Relaxed structures: MoSi4C5

In MoSi4C5, every Mo atom was replaced by V, Nb or W. Each began in the structure of MoSi4C5, and the atoms and the lattice relaxed within its symmetry.

VSi4C5 (R3m), spin-polarized, relaxed in PBEsol (VASP):
{"group": "R3m", "cell": {"a": 3.082, "c": 38.454}, "sites": [["C", "3a", 0, 0, 0.1343], ["C", "3a", 0, 0, 0.4024], ["C", "3a", 0, 0, 0.5988], ["C", "3a", 0, 0, 0.8664], ["C", "3a", 0, 0, 0.9975], ["Si", "3a", 0, 0, 0.0848], ["Si", "3a", 0, 0, 0.5494], ["Si", "3a", 0, 0, 0.8171], ["Si", "3a", 0, 0, 0.9483], ["V", "3a", 0, 0, 0.3508]]}

NbSi4C5 (R3m), relaxed in PBEsol (VASP):
{"group": "R3m", "cell": {"a": 3.118, "c": 39.381}, "sites": [["C", "3a", 0, 0, 0.136], ["C", "3a", 0, 0, 0.4058], ["C", "3a", 0, 0, 0.597], ["C", "3a", 0, 0, 0.8664], ["C", "3a", 0, 0, 0.9936], ["Nb", "3a", 0, 0, 0.3513], ["Si", "3a", 0, 0, 0.0875], ["Si", "3a", 0, 0, 0.5486], ["Si", "3a", 0, 0, 0.8181], ["Si", "3a", 0, 0, 0.9458]]}
